Relaxed structures: ScLuAl2O6

Hydrostatic pressure was applied to ScLuAl2O6. The atoms and the lattice relaxed at each pressure.

ScLuAl2O6 (P21/c), at 3 GPa, relaxed in r2SCAN (VASP):
{"group": "P2_1/c", "cell": {"a": 8.188, "b": 5.156, "c": 5.172, "beta": 93.3}, "sites": [["Al", "4e", 0.2279, 0.5273, 0.5031], ["Lu", "2d", 0.5, 0, 0.5], ["O", "4e", 0.0756, 0.1509, 0.1611], ["O", "4e", 0.2396, 0.6521, 0.1668], ["O", "4e", 0.3979, 0.1359, 0.1327], ["Sc", "2c", 0, 0, 0.5]]}

ScLuAl2O6 (P21/c), at 3 GPa, relaxed in PBEsol (VASP):
{"group": "P2_1/c", "cell": {"a": 7.88, "b": 5.204, "c": 5.237, "beta": 95.29}, "sites": [["Al", "4e", 0.217, 0.5305, 0.4937], ["Lu", "2d", 0.5, 0, 0.5], ["O", "4e", 0.0614, 0.151, 0.161], ["O", "4e", 0.2422, 0.6518, 0.1583], ["O", "4e", 0.393, 0.1393, 0.1301], ["Sc", "2c", 0, 0, 0.5]]}

ScLuAl2O6 (P21/c), at 6 GPa, relaxed in r2SCAN (VASP):
{"group": "P2_1/c", "cell": {"a": 8.045, "b": 5.154, "c": 5.169, "beta": 93.86}, "sites": [["Al", "4e", 0.225, 0.5281, 0.4993], ["Lu", "2d", 0.5, 0, 0.5], ["O", "4e", 0.0722, 0.1511, 0.1609], ["O", "4e", 0.2405, 0.6525, 0.1638], ["O", "4e", 0.3968, 0.1369, 0.131], ["Sc", "2c", 0, 0, 0.5]]}

ScLuAl2O6 (P21/c), at 6 GPa, relaxed in PBEsol (VASP):
{"group": "P2_1/c", "cell": {"a": 7.733, "b": 5.203, "c": 5.249, "beta": 96.21}, "sites": [["Al", "4e", 0.2125, 0.533, 0.4906], ["Lu", "2d", 0.5, 0, 0.5], ["O", "4e", 0.0554, 0.1501, 0.1607], ["O", "4e", 0.2441, 0.6524, 0.1574], ["O", "4e", 0.3905, 0.1407, 0.1282], ["Sc", "2c", 0, 0, 0.5]]}

ScLuAl2O6 (P21/c), at 9 GPa, relaxed in r2SCAN (VASP):
{"group": "P2_1/c", "cell": {"a": 7.746, "b": 5.188, "c": 5.223, "beta": 96.08}, "sites": [["Al", "4e", 0.2136, 0.5335, 0.4929], ["Lu", "2d", 0.5, 0, 0.5], ["O", "4e", 0.0581, 0.1494, 0.1602], ["O", "4e", 0.2435, 0.6541, 0.1613], ["O", "4e", 0.3906, 0.1395, 0.1263], ["Sc", "2c", 0, 0, 0.5]]}

ScLuAl2O6 (P21/c), at 9 GPa, relaxed in PBEsol (VASP):
{"group": "P2_1/c", "cell": {"a": 7.661, "b": 5.186, "c": 5.238, "beta": 96.45}, "sites": [["Al", "4e", 0.2116, 0.5335, 0.489], ["Lu", "2d", 0.5, 0, 0.5], ["O", "4e", 0.0539, 0.1498, 0.1608], ["O", "4e", 0.2451, 0.6528, 0.1571], ["O", "4e", 0.39, 0.1416, 0.1275], ["Sc", "2c", 0, 0, 0.5]]}

ScLuAl2O6 (P21/c), at 12 GPa, relaxed in r2SCAN (VASP):
{"group": "P2_1/c", "cell": {"a": 7.645, "b": 5.18, "c": 5.227, "beta": 96.71}, "sites": [["Al", "4e", 0.2109, 0.5351, 0.4909], ["Lu", "2d", 0.5, 0, 0.5], ["O", "4e", 0.0544, 0.1488, 0.1603], ["O", "4e", 0.245, 0.6548, 0.1612], ["O", "4e", 0.3889, 0.1408, 0.125], ["Sc", "2c", 0, 0, 0.5]]}

ScLuAl2O6 (P21/c), at 12 GPa, relaxed in PBEsol (VASP):
{"group": "P2_1/c", "cell": {"a": 7.603, "b": 5.17, "c": 5.225, "beta": 96.64}, "sites": [["Al", "4e", 0.211, 0.5337, 0.4877], ["Lu", "2d", 0.5, 0, 0.5], ["O", "4e", 0.0533, 0.1498, 0.1611], ["O", "4e", 0.2458, 0.6533, 0.1569], ["O", "4e", 0.39, 0.1423, 0.127], ["Sc", "2c", 0, 0, 0.5]]}
